Relaxed structures from a DFT study of Pt on Ge's site in GeSi (F-43m)

They can include metastable forms and reference structures, such as a clean host or a free molecule. Learned potentials proposed many of the starting structures, and made any amorphous part.

A periodic cell (Ge26PtSi27), relaxed in r2SCAN:
54
Lattice="-8.3202 0 8.3202 0 8.3202 8.3202 -8.3202 8.3202 0" pbc="T T T"
Ge -2.767 0.063 2.768
Ge -2.749 5.483 2.754
Ge -8.323 5.607 2.757
Ge -8.281 11.043 2.775
Ge -5.457 8.282 2.864
Si -4.158 4.142 4.162
Si -6.912 6.918 4.195
Si -9.69 9.715 4.191
Ge -11.095 5.556 5.544
Ge -2.852 8.287 5.466
Ge -5.555 0.064 5.55
Ge -5.565 5.484 5.573
Ge -8.31 8.307 5.566
Ge -11.078 11.112 5.565
Ge -5.55 11.108 5.557
Si -6.956 4.08 6.947
Si -9.694 6.918 6.948
Si -4.186 6.92 6.916
Si -6.937 9.72 6.941
Si -9.701 12.515 6.939
Si -12.454 9.713 6.95
Pt -8.33 0.183 8.311
Ge -8.32 5.499 8.32
Ge -13.89 5.61 8.32
Ge -2.742 5.612 8.319
Ge -11.076 8.308 8.331
Ge -5.561 8.306 8.312
Ge -8.317 11.12 8.322
Ge -2.779 11.051 8.273
Ge -13.876 11.037 8.356
Si -9.614 15.378 9.647
Si -9.689 4.08 9.687
Si -12.447 6.917 9.728
Si -6.946 6.918 9.693
Si -9.699 9.721 9.701
Si -4.185 9.717 9.687
Si -12.472 12.493 9.711
Si -6.937 12.522 9.706
Si -15.187 9.502 9.793
Ge -5.547 5.552 11.093
Ge -8.329 8.307 11.077
Ge -11.085 11.107 11.089
Ge -5.561 11.113 11.077
Si -9.724 6.92 12.451
Si -12.477 9.742 12.484
Si -6.952 9.72 12.451
Si -15.249 12.497 12.494
Si -9.709 12.507 12.463
Si -12.482 15.254 12.479
Ge -8.32 5.609 13.893
Ge -8.371 11.057 13.851
Si -9.782 9.558 15.16
Si -12.492 12.505 15.253
Si -15.323 15.378 15.336

A periodic cell (Ge26PtSi27, charge +2), relaxed in r2SCAN:
54
Lattice="-8.3202 0 8.3202 0 8.3202 8.3202 -8.3202 8.3202 0" pbc="T T T"
Ge -2.748 2.763 0.032
Ge -5.55 5.559 0.025
Ge -2.794 0.048 2.802
Ge -5.537 2.8 2.76
Ge -0.056 2.775 2.777
Ge -8.291 5.547 2.798
Ge -2.791 5.559 2.773
Ge -5.565 8.323 2.775
Si -4.159 4.168 4.16
Si -6.936 6.948 4.184
Si -9.714 9.713 4.199
Ge -5.529 0.049 5.518
Ge -8.263 2.772 5.545
Ge -0.034 5.549 5.521
Ge -5.529 5.56 5.542
Ge -2.782 2.798 5.558
Ge -11.08 5.541 5.564
Ge -8.325 8.322 5.566
Ge -5.555 11.081 5.555
Si -6.929 4.185 6.931
Si -9.706 6.935 6.946
Si -4.155 6.954 6.93
Si -12.464 9.707 6.937
Si -6.938 9.705 6.945
Si -9.695 12.479 6.938
Ge -5.565 2.768 8.282
Ge -8.319 5.551 8.321
Ge -2.772 5.558 8.293
Ge -11.093 8.32 8.322
Ge -5.545 8.321 8.318
Ge -8.322 11.093 8.321
Pt -8.319 16.572 8.328
Si -9.71 4.183 9.707
Si -6.932 6.937 9.695
Si -12.486 6.954 9.71
Si -15.306 9.674 9.688
Si -9.703 9.703 9.698
Si -4.173 9.71 9.702
Si -12.482 12.463 9.729
Si -6.946 12.48 9.702
Si -9.711 15.259 9.753
Ge -5.559 5.544 11.079
Ge -8.314 8.321 11.075
Ge -11.082 11.08 11.089
Si -6.925 9.714 12.441
Si -9.708 6.949 12.455
Si -12.48 9.721 12.482
Si -15.23 12.458 12.468
Si -9.726 12.456 12.499
Si -12.479 15.204 12.483
Ge -11.074 8.324 13.866
Si -12.476 12.463 15.238
Si -15.253 15.265 15.213
Si -9.644 9.666 15.276

A periodic cell (Ge26PtSi27, charge -2), relaxed in r2SCAN:
54
Lattice="-8.3202 0 8.3202 0 8.3202 8.3202 -8.3202 8.3202 0" pbc="T T T"
Si -6.923 6.934 4.124
Si -9.685 9.714 4.129
Si -4.161 4.162 4.158
Ge -8.312 8.309 5.532
Ge -11.112 11.051 5.533
Ge -5.55 5.553 5.552
Ge -8.312 13.86 5.573
Si -6.929 4.138 6.932
Si -9.706 6.935 6.935
Si -4.119 6.934 6.923
Si -6.923 9.706 6.926
Si -9.729 12.455 6.913
Si -12.519 9.709 6.957
Pt -8.316 0.124 8.324
Ge -8.318 5.531 8.321
Ge -11.111 8.308 8.328
Ge -5.528 8.308 8.313
Ge -8.321 11.086 8.32
Ge -11.052 13.87 8.336
Ge -5.589 13.872 8.297
Ge -13.868 11.106 8.384
Si -9.502 15.242 9.525
Si -9.71 4.137 9.708
Si -12.526 6.937 9.713
Si -6.931 6.935 9.708
Si -15.291 9.672 9.692
Si -9.716 9.706 9.716
Si -4.123 9.709 9.686
Si -12.468 12.505 9.713
Si -6.916 12.463 9.722
Ge -10.989 16.617 10.995
Ge -11.095 5.554 11.082
Ge -8.326 8.309 11.109
Ge -13.887 8.377 11.079
Ge -16.582 11.115 11.102
Ge -11.107 11.093 11.112
Ge -5.533 11.056 11.101
Ge -13.847 13.884 11.112
Ge -8.335 13.861 11.067
Si -9.72 6.933 12.511
Si -12.479 9.675 12.481
Si -6.952 9.713 12.51
Si -15.243 12.504 12.491
Si -9.709 12.498 12.477
Si -12.475 15.311 12.485
Ge -11.075 8.375 13.88
Ge -13.847 11.092 13.854
Ge -8.375 11.105 13.867
Ge -11.108 13.876 13.856
Ge -13.971 16.616 13.966
Si -9.665 9.663 15.275
Si -12.486 12.5 15.256
Si -15.461 15.241 15.434
Ge -11.087 11.098 16.579

A periodic cell (Ge26PtSi27, charge -1, atomic moments summing to 0.5 μB), relaxed in r2SCAN:
54
Lattice="-8.3202 0 8.3202 0 8.3202 8.3202 -8.3202 8.3202 0" pbc="T T T"
Ge -2.717 0.023 2.723
Ge -8.319 5.575 2.745
Ge -2.754 5.507 2.755
Ge -5.5 8.317 2.816
Si -4.153 4.143 4.156
Si -6.909 6.918 4.164
Si -9.681 9.711 4.162
Ge -8.304 8.303 5.548
Ge -11.086 11.08 5.549
Ge -5.595 0.025 5.594
Ge -5.55 5.507 5.56
Si -6.939 4.104 6.938
Si -9.694 6.923 6.938
Si -4.154 6.923 6.915
Si -6.925 9.71 6.931
Si -9.706 12.485 6.926
Si -12.475 9.708 6.953
Pt -8.324 0.169 8.31
Ge -8.314 5.511 8.318
Ge -11.087 8.302 8.328
Ge -5.541 8.303 8.309
Ge -8.315 11.096 8.318
Ge -11.05 13.903 8.322
Ge -13.864 11.066 8.365
Si -9.555 15.317 9.586
Si -9.692 4.102 9.693
Si -12.475 6.92 9.721
Si -6.933 6.922 9.698
Si -9.703 9.709 9.706
Si -4.151 9.711 9.68
Si -12.462 12.497 9.704
Si -6.922 12.487 9.709
Si -15.221 9.586 9.752
Ge -8.323 8.303 11.088
Ge -16.587 11.073 11.098
Ge -11.091 11.098 11.095
Ge -5.543 11.08 11.084
Ge -13.85 13.873 11.098
Si -9.717 6.92 12.473
Si -12.475 9.711 12.479
Si -6.95 9.714 12.474
Si -15.245 12.5 12.491
Si -9.702 12.504 12.46
Si -12.475 15.277 12.48
Ge -11.128 8.32 13.82
Ge -8.369 11.081 13.849
Ge -13.857 11.1 13.863
Ge -16.63 13.897 13.894
Ge -11.094 13.873 13.857
Si -9.737 9.617 15.194
Si -12.488 12.504 15.252
Si -15.383 15.317 15.384
Ge -11.092 11.075 16.581
Ge -13.895 13.901 16.63

A periodic cell (Ge26PtSi27, charge +1, atomic moments summing to 0.5 μB), relaxed in r2SCAN:
54
Lattice="-8.3202 0 8.3202 0 8.3202 8.3202 -8.3202 8.3202 0" pbc="T T T"
Ge -2.78 0.055 2.786
Ge -5.549 2.798 2.759
Ge -2.771 5.522 2.764
Ge -8.306 5.577 2.782
Ge -5.515 8.304 2.813
Ge -8.334 11.068 2.778
Si -4.158 4.156 4.162
Si -6.922 6.934 4.191
Si -9.704 9.712 4.199
Ge -5.541 0.056 5.534
Ge -2.803 8.309 5.508
Ge -2.769 2.798 5.563
Ge -11.087 5.548 5.553
Ge -5.545 5.522 5.559
Ge -8.316 8.313 5.569
Ge -5.551 11.092 5.551
Si -6.943 4.133 6.937
Si -9.701 6.927 6.947
Si -4.17 6.939 6.925
Si -12.456 9.709 6.943
Si -6.936 9.715 6.943
Si -9.695 12.499 6.94
Pt -8.326 0.049 8.318
Ge -8.319 5.524 8.32
Ge -13.874 5.578 8.331
Ge -2.76 5.582 8.306
Ge -11.084 8.313 8.329
Ge -5.553 8.315 8.315
Ge -13.876 11.066 8.312
Ge -8.317 11.107 8.323
Ge -2.769 11.071 8.318
Si -9.7 4.133 9.698
Si -12.467 6.935 9.717
Si -6.938 6.927 9.693
Si -15.242 9.601 9.739
Si -9.702 9.715 9.7
Si -4.179 9.712 9.697
Si -12.479 12.477 9.722
Si -6.941 12.504 9.704
Si -9.668 15.31 9.703
Ge -5.553 5.549 11.088
Ge -8.322 8.313 11.073
Ge -11.088 11.091 11.091
Si -6.937 9.715 12.444
Si -9.717 6.937 12.453
Si -12.481 9.724 12.48
Si -15.24 12.477 12.48
Si -9.718 12.48 12.479
Si -12.48 15.229 12.481
Ge -8.336 5.581 13.865
Ge -8.316 11.073 13.856
Si -9.723 9.624 15.216
Si -12.482 12.481 15.241
Si -15.278 15.312 15.275

A periodic cell (Ge63PtSi64), relaxed in r2SCAN:
128
Lattice="-11.0936 0 11.0936 0 11.0936 11.0936 -11.0936 11.0936 0" pbc="T T T"
Ge -2.744 0.037 2.748
Ge -11.085 8.372 2.749
Ge -2.755 5.5 2.756
Ge -5.528 8.294 2.777
Ge -11.061 13.806 2.761
Ge -8.222 11.072 2.874
Si -4.156 4.145 4.158
Si -6.929 6.921 4.164
Si -9.684 9.695 4.186
Si -12.468 12.482 4.178
Ge -5.547 0.016 5.546
Ge -5.545 5.529 5.548
Ge -13.866 8.325 5.544
Ge -2.775 8.295 5.529
Ge -5.548 11.085 5.546
Ge -8.314 8.293 5.569
Ge -11.082 11.084 5.558
Ge -13.864 13.865 5.558
Ge -8.312 13.87 5.559
Ge -11.09 16.643 5.555
Si -6.935 4.145 6.936
Si -9.707 6.907 6.947
Si -4.162 6.922 6.931
Si -12.473 9.7 6.939
Si -6.934 9.703 6.939
Si -15.245 12.472 6.944
Si -9.704 12.484 6.941
Si -12.478 15.257 6.939
Ge -2.869 11.082 8.221
Ge -8.348 0.037 8.346
Ge -8.337 5.5 8.338
Ge -16.643 8.326 8.322
Ge -11.091 8.304 8.325
Ge -5.56 8.296 8.321
Ge -13.859 11.082 8.329
Ge -8.323 11.089 8.325
Ge -16.633 13.864 8.324
Ge -11.091 13.872 8.327
Ge -5.557 13.87 8.313
Ge -13.863 16.645 8.325
Si -9.73 4.094 9.722
Si -12.477 6.916 9.711
Si -6.947 6.909 9.707
Si -15.25 9.7 9.714
Si -9.708 9.698 9.709
Si -4.174 9.703 9.688
Si -18.014 12.479 9.72
Si -12.478 12.482 9.709
Si -6.939 12.484 9.706
Si -15.25 15.256 9.709
Si -9.706 15.269 9.708
Si -12.48 18.044 9.706
Pt -11.105 0.186 11.085
Ge -11.093 5.516 11.094
Ge -13.863 8.304 11.096
Ge -8.325 8.305 11.093
Ge -19.452 8.379 11.1
Ge -2.724 8.389 11.087
Ge -16.631 11.084 11.105
Ge -11.093 11.089 11.094
Ge -5.554 11.086 11.085
Ge -19.44 13.799 11.124
Ge -2.762 13.816 11.053
Ge -13.861 13.872 11.096
Ge -8.325 13.873 11.093
Ge -16.633 16.642 11.095
Ge -5.554 16.645 11.088
Ge -11.091 16.657 11.095
Si -12.369 20.919 12.407
Si -12.461 4.094 12.46
Si -15.24 6.907 12.481
Si -9.71 6.915 12.476
Si -18.007 9.696 12.501
Si -12.478 9.698 12.478
Si -6.937 9.7 12.472
Si -15.248 12.485 12.482
Si -9.708 12.482 12.478
Si -4.169 12.482 12.465
Si -18.034 15.236 12.485
Si -12.479 15.269 12.48
Si -6.934 15.257 12.477
Si -9.704 18.044 12.485
Si -15.233 18.062 12.471
Si -20.735 12.291 12.563
Ge -11.094 8.305 13.861
Ge -5.544 8.326 13.865
Ge -13.864 11.089 13.863
Ge -8.327 11.081 13.858
Ge -16.631 13.871 13.874
Ge -11.094 13.873 13.861
Ge -5.551 13.865 13.863
Ge -19.411 16.631 13.869
Ge -8.321 16.642 13.864
Ge -13.861 16.668 13.861
Si -12.479 6.908 15.24
Si -9.714 9.7 15.248
Si -12.481 12.484 15.245
Si -6.942 12.473 15.242
Si -15.247 15.276 15.246
Si -12.472 18.055 15.239
Si -15.238 20.801 15.238
Si -15.25 9.702 15.251
Si -17.984 12.492 15.297
Si -20.793 15.241 15.254
Si -9.709 15.258 15.251
Si -18.029 18.03 15.251
Ge -8.322 8.326 16.642
Ge -11.102 11.087 16.631
Ge -13.876 13.87 16.627
Ge -8.322 13.865 16.631
Ge -11.098 16.645 16.632
Ge -16.642 16.651 16.639
Si -12.5 9.701 18.007
Si -15.298 12.492 17.982
Si -9.721 12.485 18.013
Si -18.033 15.276 18.034
Si -12.49 15.251 18.017
Si -15.254 18.031 18.027
Si -20.809 18.06 18.045
Si -18.043 20.801 18.042
Ge -11.135 13.826 19.41
Ge -13.871 16.635 19.41
Ge -19.419 16.668 19.42
Ge -11.102 8.383 19.453
Si -12.554 12.334 20.706
Si -15.255 15.246 20.792
Si -18.045 18.059 20.809
Si -20.89 20.921 20.896

A periodic cell (Ge63PtSi64, charge -2), relaxed in r2SCAN:
128
Lattice="-11.0936 0 11.0936 0 11.0936 11.0936 -11.0936 11.0936 0" pbc="T T T"
Si -9.697 9.714 4.125
Si -12.456 12.494 4.122
Si -4.157 4.162 4.155
Si -6.938 6.936 4.156
Ge -2.767 2.76 5.527
Ge -5.549 5.548 5.545
Ge -13.865 8.327 5.535
Ge -8.327 8.332 5.538
Ge -11.088 11.092 5.521
Si -6.939 4.162 6.935
Si -9.707 6.937 6.927
Si -4.16 6.935 6.933
Si -12.476 9.72 6.921
Si -6.922 9.711 6.921
Si -15.261 12.488 6.93
Si -9.708 12.48 6.921
Si -12.482 15.248 6.919
Ge -5.573 2.758 8.329
Ge -8.33 5.545 8.329
Ge -13.872 5.564 8.315
Ge -11.095 8.327 8.315
Ge -5.535 8.334 8.327
Ge -13.873 11.094 8.316
Ge -8.311 11.098 8.31
Ge -11.091 13.867 8.315
Ge -13.877 16.614 8.311
Ge -11.09 19.401 8.331
Si -9.713 4.142 9.71
Si -12.476 6.941 9.711
Si -6.927 6.938 9.703
Si -15.269 9.72 9.713
Si -9.702 9.714 9.701
Si -4.118 9.716 9.696
Si -18.075 12.491 9.733
Si -12.484 12.483 9.704
Si -6.921 12.48 9.706
Si -15.271 15.246 9.704
Si -9.709 15.261 9.708
Si -12.5 18.011 9.685
Pt -11.091 0.118 11.093
Ge -11.094 5.539 11.093
Ge -13.874 8.327 11.093
Ge -8.314 8.327 11.093
Ge -16.671 11.093 11.1
Ge -11.095 11.094 11.092
Ge -5.518 11.093 11.084
Ge -19.428 13.882 11.149
Ge -13.874 13.866 11.096
Ge -8.315 13.867 11.088
Ge -16.633 16.649 11.1
Ge -11.095 16.651 11.092
Ge -13.833 19.415 11.102
Ge -8.356 19.416 11.08
Si -12.282 20.783 12.308
Si -12.476 4.142 12.475
Si -15.264 6.938 12.48
Si -9.711 6.941 12.475
Si -18.074 9.717 12.487
Si -12.486 9.714 12.485
Si -6.92 9.721 12.472
Si -20.833 12.462 12.477
Si -15.268 12.48 12.478
Si -9.706 12.483 12.481
Si -4.116 12.49 12.454
Si -6.919 15.248 12.479
Si -18.023 15.276 12.482
Si -12.481 15.261 12.477
Si -15.246 18.039 12.469
Si -9.691 18.014 12.497
Ge -13.749 22.175 13.755
Ge -13.86 5.545 13.855
Ge -8.313 5.568 13.874
Ge -16.658 8.334 13.855
Ge -11.093 8.326 13.871
Ge -5.53 8.332 13.861
Ge -13.878 11.098 13.874
Ge -8.316 11.093 13.869
Ge -19.418 11.154 13.869
Ge -22.136 13.896 13.871
Ge -16.648 13.874 13.872
Ge -11.099 13.867 13.87
Ge -5.524 13.852 13.855
Ge -8.314 16.616 13.871
Ge -13.867 16.651 13.868
Ge -11.1 19.404 13.851
Si -15.204 20.825 15.206
Si -12.483 6.937 15.256
Si -15.269 9.711 15.261
Si -9.713 9.72 15.264
Si -18.019 12.477 15.262
Si -12.482 12.48 15.263
Si -6.929 12.488 15.254
Si -9.709 15.249 15.265
Si -20.797 15.282 15.265
Si -15.252 15.258 15.251
Si -12.471 18.034 15.252
Si -18.019 18.052 15.257
Ge -13.864 8.331 16.644
Ge -16.641 11.121 16.639
Ge -5.548 11.091 16.639
Ge -19.408 13.874 16.635
Ge -13.872 13.874 16.647
Ge -22.182 16.649 16.647
Ge -16.64 16.649 16.641
Ge -11.103 16.648 16.632
Ge -8.324 8.33 16.651
Ge -11.102 11.093 16.664
Ge -8.329 13.853 16.657
Si -15.261 12.475 18.018
Si -18.029 15.258 18.03
Si -12.482 15.279 18.017
Si -20.809 18.033 18.026
Si -15.26 18.049 18.025
Si -12.494 9.713 18.057
Si -9.732 12.493 18.063
Si -18.078 20.825 18.074
Ge -13.864 11.151 19.41
Ge -16.631 13.873 19.408
Ge -11.145 13.89 19.411
Ge -19.413 16.65 19.413
Ge -16.657 19.423 19.418
Ge -19.532 22.175 19.525
Si -12.449 12.457 20.805
Si -15.257 15.273 20.8
Si -18.036 18.038 20.811
Si -21.002 20.78 20.967
Ge -13.852 13.878 22.132
Ge -16.648 16.648 22.177

A periodic cell (Ge63PtSi64, charge -1, atomic moments summing to 0.5 μB), relaxed in r2SCAN:
128
Lattice="-11.0936 0 11.0936 0 11.0936 11.0936 -11.0936 11.0936 0" pbc="T T T"
Ge -2.696 0.013 2.7
Ge -11.092 8.344 2.749
Ge -2.76 5.516 2.758
Ge -5.543 8.313 2.77
Si -4.159 4.152 4.157
Si -6.933 6.929 4.16
Si -9.689 9.702 4.159
Si -12.462 12.488 4.151
Ge -5.547 0.006 5.545
Ge -5.547 5.539 5.546
Ge -13.865 8.327 5.539
Ge -2.774 8.312 5.539
Ge -11.085 11.087 5.54
Ge -13.864 13.859 5.543
Ge -8.319 8.311 5.556
Si -6.936 4.152 6.934
Si -9.706 6.919 6.938
Si -4.161 6.929 6.932
Si -12.474 9.708 6.93
Si -6.929 9.709 6.931
Si -15.252 12.479 6.937
Si -9.707 12.481 6.932
Si -12.48 15.252 6.929
Ge -8.334 5.516 8.333
Ge -16.651 8.329 8.322
Ge -11.092 8.314 8.32
Ge -5.55 8.314 8.322
Ge -0.002 8.348 8.348
Ge -13.866 11.086 8.322
Ge -8.319 11.092 8.32
Ge -16.648 13.857 8.326
Ge -11.091 13.869 8.321
Ge -13.871 16.629 8.318
Ge -8.397 0.012 8.393
Si -9.723 4.113 9.717
Si -12.477 6.929 9.71
Si -6.939 6.922 9.703
Si -15.258 9.709 9.713
Si -9.707 9.704 9.707
Si -4.149 9.708 9.691
Si -18.043 12.484 9.727
Si -12.482 12.482 9.706
Si -6.932 12.482 9.705
Si -15.261 15.251 9.707
Si -9.706 15.264 9.706
Si -12.489 18.025 9.695
Pt -11.104 0.173 11.082
Ge -11.094 5.526 11.092
Ge -13.868 8.314 11.094
Ge -8.32 8.314 11.092
Ge -16.649 11.087 11.103
Ge -11.094 11.092 11.093
Ge -5.537 11.089 11.083
Ge -19.432 13.838 11.139
Ge -13.867 13.869 11.095
Ge -8.32 13.87 11.09
Ge -16.633 16.646 11.097
Ge -11.093 16.65 11.094
Ge -8.358 19.445 11.092
Ge -13.821 19.453 11.092
Si -12.319 20.86 12.353
Si -12.468 4.112 12.465
Si -15.25 6.92 12.481
Si -9.712 6.928 12.474
Si -18.037 9.704 12.495
Si -12.481 9.704 12.479
Si -6.93 9.71 12.471
Si -20.776 12.372 12.529
Si -15.256 12.481 12.479
Si -9.706 12.482 12.479
Si -4.143 12.485 12.457
Si -18.028 15.257 12.484
Si -12.482 15.264 12.479
Si -6.927 15.252 12.478
Si -9.697 18.027 12.491
Si -15.237 18.054 12.467
Ge -8.316 5.555 13.871
Ge -11.095 8.314 13.866
Ge -5.537 8.33 13.862
Ge -19.36 11.106 13.925
Ge -13.868 11.092 13.865
Ge -8.322 11.086 13.863
Ge -22.143 13.849 13.864
Ge -16.637 13.872 13.871
Ge -11.096 13.869 13.864
Ge -5.539 13.857 13.859
Ge -8.318 16.628 13.869
Ge -13.864 16.662 13.863
Si -12.483 6.921 15.246
Si -6.937 12.479 15.248
Si -15.249 15.268 15.248
Si -12.47 18.047 15.243
Si -15.219 20.814 15.219
Si -15.258 9.708 15.254
Si -9.714 9.709 15.255
Si -18.001 12.488 15.28
Si -12.481 12.481 15.252
Si -20.794 15.262 15.259
Si -9.71 15.253 15.257
Si -18.023 18.041 15.254
Ge -8.322 8.328 16.646
Ge -16.643 11.102 16.637
Ge -11.103 11.089 16.645
Ge -19.409 13.872 16.645
Ge -13.873 13.871 16.634
Ge -8.326 13.859 16.643
Ge -22.183 16.647 16.647
Ge -11.101 16.648 16.63
Ge -16.641 16.651 16.639
Si -12.497 9.706 18.029
Si -15.284 12.487 17.995
Si -9.727 12.487 18.036
Si -18.033 15.268 18.031
Si -12.487 15.266 18.015
Si -20.81 18.048 18.036
Si -15.257 18.04 18.025
Si -18.062 20.815 18.059
Ge -13.923 11.112 19.352
Ge -16.645 13.873 19.407
Ge -11.142 13.857 19.406
Ge -13.872 16.647 19.408
Ge -19.417 16.662 19.416
Si -12.518 12.401 20.74
Si -15.26 15.263 20.794
Si -18.041 18.051 20.811
Si -20.948 20.857 20.939
Ge -13.86 13.848 22.134
Ge -16.65 16.648 22.179

A periodic cell (Ge63PtSi64, charge +1, atomic moments summing to 0.5 μB), relaxed in r2SCAN:
128
Lattice="-11.0936 0 11.0936 0 11.0936 11.0936 -11.0936 11.0936 0" pbc="T T T"
Ge -5.55 5.552 0.005
Ge -2.765 0.039 2.767
Ge -5.553 2.783 2.775
Ge -2.771 5.537 2.771
Ge -8.322 5.557 2.773
Ge -5.538 8.315 2.778
Ge -11.083 8.354 2.764
Ge -8.282 11.086 2.814
Ge -11.099 13.84 2.761
Si -4.16 4.16 4.161
Si -6.934 6.937 4.161
Si -9.697 9.711 4.177
Si -12.478 12.487 4.18
Ge -5.548 0.023 5.548
Ge -8.32 2.786 5.537
Ge -5.547 5.549 5.546
Ge -11.091 5.553 5.544
Ge -0.006 5.552 5.549
Ge -2.778 8.315 5.537
Ge -5.548 11.095 5.546
Ge -2.776 2.786 5.558
Ge -13.866 8.327 5.551
Ge -8.316 8.314 5.559
Ge -11.089 11.094 5.558
Ge -8.319 13.87 5.551
Si -6.934 4.161 6.933
Si -9.71 6.931 6.941
Si -4.161 6.937 6.932
Si -12.479 9.71 6.94
Si -6.935 9.714 6.936
Si -15.248 12.482 6.942
Si -9.706 12.488 6.939
Si -12.479 15.262 6.941
Ge -8.33 0.039 8.327
Ge -5.541 2.784 8.318
Ge -13.867 5.547 8.32
Ge -8.323 5.538 8.323
Ge -2.773 5.558 8.321
Ge -16.639 8.328 8.322
Ge -11.094 8.32 8.324
Ge -5.555 8.316 8.316
Ge -13.863 11.095 8.327
Ge -8.323 11.095 8.323
Ge -2.814 11.091 8.277
Ge -11.092 13.874 8.325
Si -9.718 4.147 9.713
Si -12.482 6.933 9.707
Si -6.941 6.932 9.708
Si -15.25 9.71 9.709
Si -9.709 9.708 9.709
Si -4.174 9.716 9.697
Si -18.011 12.484 9.712
Si -12.479 12.489 9.71
Si -6.939 12.49 9.704
Si -15.249 15.26 9.708
Si -9.707 15.265 9.707
Si -12.477 18.038 9.709
Pt -11.103 0.067 11.087
Ge -11.095 5.546 11.093
Ge -5.545 5.551 11.087
Ge -13.865 8.32 11.095
Ge -8.323 8.32 11.094
Ge -19.431 8.358 11.106
Ge -2.751 8.366 11.079
Ge -16.631 11.094 11.099
Ge -11.094 11.097 11.093
Ge -5.558 11.095 11.088
Ge -19.435 13.834 11.088
Ge -2.764 13.844 11.092
Ge -13.865 13.874 11.096
Ge -8.323 13.875 11.092
Ge -11.094 16.649 11.094
Si -12.474 4.146 12.47
Si -15.248 6.931 12.478
Si -9.708 6.933 12.479
Si -18.013 9.712 12.49
Si -12.48 9.709 12.479
Si -6.939 9.711 12.477
Si -20.792 12.382 12.501
Si -15.25 12.489 12.483
Si -9.71 12.489 12.477
Si -4.175 12.486 12.473
Si -18.036 15.244 12.489
Si -12.483 15.265 12.481
Si -6.938 15.261 12.479
Si -15.246 18.046 12.486
Si -9.71 18.038 12.479
Si -12.428 20.872 12.45
Ge -8.323 5.546 13.866
Ge -11.094 8.32 13.863
Ge -5.551 8.328 13.865
Ge -13.866 11.095 13.864
Ge -8.326 11.096 13.86
Ge -16.64 13.871 13.87
Ge -11.096 13.875 13.863
Ge -13.866 16.655 13.866
Si -12.479 6.932 15.246
Si -9.71 9.711 15.247
Si -12.483 12.489 15.247
Si -6.942 12.482 15.245
Si -9.711 15.263 15.248
Si -15.253 9.713 15.252
Si -18.01 12.491 15.273
Si -20.793 15.247 15.25
Si -15.255 15.265 15.254
Si -18.029 18.028 15.252
Si -12.485 18.042 15.25
Si -15.25 20.792 15.25
Ge -8.324 8.328 16.635
Ge -11.099 11.096 16.63
Ge -13.87 13.872 16.637
Ge -16.642 16.65 16.64
Si -12.491 9.715 18.012
Si -15.275 12.492 18.005
Si -9.713 12.489 18.009
Si -18.028 15.265 18.027
Si -12.489 15.253 18.026
Si -20.796 18.044 18.033
Si -15.254 18.028 18.028
Si -18.034 20.792 18.031
Ge -11.107 8.362 19.431
Ge -16.643 13.872 19.411
Ge -11.096 13.85 19.417
Ge -19.416 16.655 19.415
Si -12.499 12.407 20.771
Si -15.252 15.251 20.792
Si -18.034 18.043 20.796
Si -20.839 20.873 20.846
